SnPbGe2Se4 (P4/mmm)

SnPbGe2Se4 was derived from SnSe (Fm-3m) by replacing 75% of the Sn by Pb in an ordered pattern, then replacing 66.7% of the Pb by Ge in an ordered pattern.

How was it computed?
The geometry is from PBEsol (VASP, 500 eV cutoff) under symmetry constraints. Values from the machine-learned potential MACE-MPA-0, r2SCAN (our DFT code) and LDA (our DFT code) follow a separate relaxation.

Computing times, on virtual CPUs of a shared Intel Xeon (Granite Rapids) server
Method | k-points | One run
PBEsol (VASP) | 5×5×5 | not given
LDA (our DFT code) | 5×5×5 | 15 s on 1 CPU
r2SCAN (our DFT code) | 5×5×5 | 31 s on 1 CPU
HSE03 (our DFT code) | 3×3×3 | 3 min on 1 CPU
MACE-MPA-0 | n/a | under 1 s on 1 CPU
One run is the wall time to compute the 8-atom cell from scratch, at fixed geometry with those k-points, plus any analysis of its bands, orbitals and charges, which differs between methods.

A machine-learned potential finds that this structure, once disturbed, distorts and gains at least 53 meV per atom.

Where are the atoms?
The crystal is tetragonal (P4/mmm). Its primitive cell in extended XYZ format, in Å:
8
Lattice="0 0 5.8284 5.8291 0 0 0 5.8291 0" pbc="T T T"
Se 2.915 2.915 2.914
Se 0 0 2.914
Se 2.915 0 0
Se 0 2.915 0
Ge 0 0 0
Ge 2.915 2.915 0
Pb 0 2.915 2.914
Sn 2.915 0 2.914

Sn has 6 Se at 2.91 Å; Ge has 6 Se at 2.91 Å; Pb has 6 Se at 2.91 Å.

What is known of its stability?
The polar vibrations of monochalcogenides of Ge, Sn or Pb are sensitive to the pseudopotential, the basis and, with a narrow gap or none, the k-mesh. Under one functional, two programs can differ on them by tens of cm⁻¹, and even on whether the cell is stable, so a difference between methods needn't come from the functional. At 0 K, PBEsol finds it unstable, with imaginary vibration at the zone centre (down to 121i cm⁻¹).

What does the calculation predict?
Property | PBEsol | MACE-MPA-0 | r2SCAN | LDA
Formation energy (eV/atom) | −0.302 | −0.306 | −0.277 | −0.296
Volume per atom (Å³) | 24.75 | 26.01 | 25.60 | 24.10
Bulk modulus (GPa) | n/a | 51 | 55 | 63
Shear modulus (GPa) | n/a | 24 | 37 | 40
Debye temperature from elasticity (K) | n/a | 221 | 268 | 276

It has no band gap in PBEsol.